Relaxed structures: YTaO4

In YTaO4, every Y atom was replaced by Al or La. Each began in the structure of YTaO4, and the atoms and the lattice relaxed within its symmetry.

LaTaO4 (I-4m2), unstable to distortion according to a learned potential, relaxed in PBEsol (VASP):
{"group": "I-4m2", "cell": {"a": 4.02, "c": 11.895}, "sites": [["La", "2d", 0, 0.5, 0.75], ["O", "4e", 0, 0, 0.1657], ["O", "4f", 0, 0.5, 0.5194], ["Ta", "2a", 0, 0, 0]]}

LaTaO4 (I-4m2), held on the lattice of YTaO4, relaxed in PBEsol (VASP):
{"group": "I-4m2", "cell": {"a": 3.985, "c": 11.008}, "sites": [["La", "2d", 0, 0.5, 0.75], ["O", "4e", 0, 0, 0.1737], ["O", "4f", 0, 0.5, 0.516], ["Ta", "2a", 0, 0, 0]]}
